Relaxed structures: InAuS3

Biaxial strain was applied to InAuS3 in the (001) plane. Positive strain is tensile. Indices refer to the conventional cell of the ordered crystal (Cc). The atoms and the rest of the lattice relaxed, so that the only stress is the imposed one.

InAuS3 (Cc), relaxed in PBEsol (GPAW):
{"group": "Cc", "cell": {"a": 5.884, "b": 12.622, "c": 6.424, "beta": 104.24}, "sites": [["Au", "4a", 0.2905, 0.4195, 0.7429], ["In", "4a", 0.3819, 0.2905, 0.2796], ["S", "4a", 0.0237, 0.0428, 0.9921], ["S", "4a", 0.0608, 0.2993, 0.5015], ["S", "4a", 0.061, 0.3747, 0.9839]]}

InAuS3 (Cc), -1.5% biaxial strain in the (001) plane, relaxed in PBEsol (GPAW):
{"group": "Cc", "cell": {"a": 5.793, "b": 12.433, "c": 6.465, "beta": 104.39}, "sites": [["Au", "4a", 0.2944, 0.4199, 0.7443], ["In", "4a", 0.3775, 0.2907, 0.2783], ["S", "4a", 0.0324, 0.0434, 0.9953], ["S", "4a", 0.0566, 0.3772, 0.981], ["S", "4a", 0.057, 0.3002, 0.5012]]}

InAuS3 (Cc), -0.75% biaxial strain in the (001) plane, relaxed in PBEsol (GPAW):
{"group": "Cc", "cell": {"a": 5.836, "b": 12.528, "c": 6.444, "beta": 104.32}, "sites": [["Au", "4a", 0.2925, 0.4197, 0.7436], ["In", "4a", 0.3797, 0.2906, 0.279], ["S", "4a", 0.0282, 0.0431, 0.9937], ["S", "4a", 0.0587, 0.2998, 0.5013], ["S", "4a", 0.0588, 0.376, 0.9825]]}

InAuS3 (Cc), +0.75% biaxial strain in the (001) plane, relaxed in PBEsol (GPAW):
{"group": "Cc", "cell": {"a": 5.927, "b": 12.717, "c": 6.406, "beta": 104.13}, "sites": [["Au", "4a", 0.2886, 0.4193, 0.7422], ["In", "4a", 0.384, 0.2905, 0.2803], ["S", "4a", 0.0193, 0.0426, 0.9904], ["S", "4a", 0.0628, 0.2989, 0.5018], ["S", "4a", 0.0632, 0.3734, 0.9853]]}

InAuS3 (Cc), +1.5% biaxial strain in the (001) plane, relaxed in PBEsol (GPAW):
{"group": "Cc", "cell": {"a": 5.971, "b": 12.812, "c": 6.389, "beta": 104.03}, "sites": [["Au", "4a", 0.2866, 0.419, 0.7416], ["In", "4a", 0.3862, 0.2906, 0.2809], ["S", "4a", 0.0148, 0.0423, 0.9887], ["S", "4a", 0.065, 0.2983, 0.5022], ["S", "4a", 0.0653, 0.3721, 0.9867]]}

InAuS3 (Cc), +1.5% biaxial strain in the (001) plane, other dimensions held, relaxed in PBEsol (GPAW):
{"group": "Cc", "cell": {"a": 5.972, "b": 12.812, "c": 6.429, "beta": 104.44}, "sites": [["Au", "4a", 0.2869, 0.4188, 0.7418], ["In", "4a", 0.3853, 0.2908, 0.2803], ["S", "4a", 0.0136, 0.0425, 0.99], ["S", "4a", 0.0653, 0.372, 0.9844], ["S", "4a", 0.0668, 0.2973, 0.5035]]}
